Relaxed structures: Li2AuAgCd4

In Li2AuAgCd4, every Ag atom was replaced by Cu, Zn or Pt. Each began in the structure of Li2AuAgCd4, and the atoms and the lattice relaxed within its symmetry.

Li2AuAgCd4 (R3m), relaxed in rSCAN (VASP):
{"group": "R3m", "cell": {"a": 4.692, "c": 23.066}, "sites": [["Ag", "3a", 0, 0, 0.4976], ["Au", "3a", 0, 0, 0.2527], ["Cd", "3a", 0, 0, 0.1233], ["Cd", "3a", 0, 0, 0.3755], ["Cd", "3a", 0, 0, 0.6267], ["Cd", "3a", 0, 0, 0.8748], ["Li", "3a", 0, 0, 0.7513], ["Li", "3a", 0, 0, 0.998]]}

Li2AuAgCd4 (R3m), relaxed in PBEsol (SIESTA):
{"group": "R3m", "cell": {"a": 4.639, "c": 22.727}, "sites": [["Ag", "3a", 0, 0, 0.4991], ["Au", "3a", 0, 0, 0.2513], ["Cd", "3a", 0, 0, 0.1217], ["Cd", "3a", 0, 0, 0.3756], ["Cd", "3a", 0, 0, 0.6285], ["Cd", "3a", 0, 0, 0.8747], ["Li", "3a", 0, 0, 0.7517], ["Li", "3a", 0, 0, 0.9974]]}

Li2AuCuCd4 (R3m), relaxed in PBEsol (SIESTA):
{"group": "R3m", "cell": {"a": 4.568, "c": 22.345}, "sites": [["Au", "3a", 0, 0, 0.7479], ["Cd", "3a", 0, 0, 0.1294], ["Cd", "3a", 0, 0, 0.3735], ["Cd", "3a", 0, 0, 0.6206], ["Cd", "3a", 0, 0, 0.876], ["Cu", "3a", 0, 0, 0.5004], ["Li", "3a", 0, 0, 0.0029], ["Li", "3a", 0, 0, 0.2493]]}

Li2AuZnCd4 (R3m), unstable to distortion according to a learned potential, relaxed in PBEsol (SIESTA):
{"group": "R3m", "cell": {"a": 4.59, "c": 22.684}, "sites": [["Au", "3a", 0, 0, 0.252], ["Cd", "3a", 0, 0, 0.1219], ["Cd", "3a", 0, 0, 0.377], ["Cd", "3a", 0, 0, 0.6286], ["Cd", "3a", 0, 0, 0.8727], ["Li", "3a", 0, 0, 0.7513], ["Li", "3a", 0, 0, 0.9971], ["Zn", "3a", 0, 0, 0.4993]]}

Li2AuPtCd4 (R3m), relaxed in rSCAN (VASP):
{"group": "R3m", "cell": {"a": 4.662, "c": 22.758}, "sites": [["Au", "3a", 0, 0, 0.2547], ["Cd", "3a", 0, 0, 0.1265], ["Cd", "3a", 0, 0, 0.3766], ["Cd", "3a", 0, 0, 0.6243], ["Cd", "3a", 0, 0, 0.8722], ["Li", "3a", 0, 0, 0.753], ["Li", "3a", 0, 0, 0.9965], ["Pt", "3a", 0, 0, 0.4963]]}

Li2AuPtCd4 (R3m), relaxed in PBEsol (SIESTA):
{"group": "R3m", "cell": {"a": 4.608, "c": 22.45}, "sites": [["Au", "3a", 0, 0, 0.2529], ["Cd", "3a", 0, 0, 0.1242], ["Cd", "3a", 0, 0, 0.3767], ["Cd", "3a", 0, 0, 0.6268], ["Cd", "3a", 0, 0, 0.8722], ["Li", "3a", 0, 0, 0.7531], ["Li", "3a", 0, 0, 0.9961], ["Pt", "3a", 0, 0, 0.498]]}

Li2AuCuCd4 (R3m), held on the lattice of Li2AuAgCd4, relaxed in PBE (GPAW):
{"group": "R3m", "cell": {"a": 4.73, "c": 23.263}, "sites": [["Au", "3a", 0, 0, 0.744], ["Cd", "3a", 0, 0, 0.1287], ["Cd", "3a", 0, 0, 0.3777], ["Cd", "3a", 0, 0, 0.6207], ["Cd", "3a", 0, 0, 0.872], ["Cu", "3a", 0, 0, 0.5051], ["Li", "3a", 0, 0, 0.0026], ["Li", "3a", 0, 0, 0.2491]]}

Li2AuCuCd4 (R3m), held on the lattice of Li2AuAgCd4, relaxed in PBEsol (SIESTA):
{"group": "R3m", "cell": {"a": 4.639, "c": 22.727}, "sites": [["Au", "3a", 0, 0, 0.2532], ["Cd", "3a", 0, 0, 0.1257], ["Cd", "3a", 0, 0, 0.3795], ["Cd", "3a", 0, 0, 0.6242], ["Cd", "3a", 0, 0, 0.8711], ["Cu", "3a", 0, 0, 0.4984], ["Li", "3a", 0, 0, 0.7507], ["Li", "3a", 0, 0, 0.9972]]}
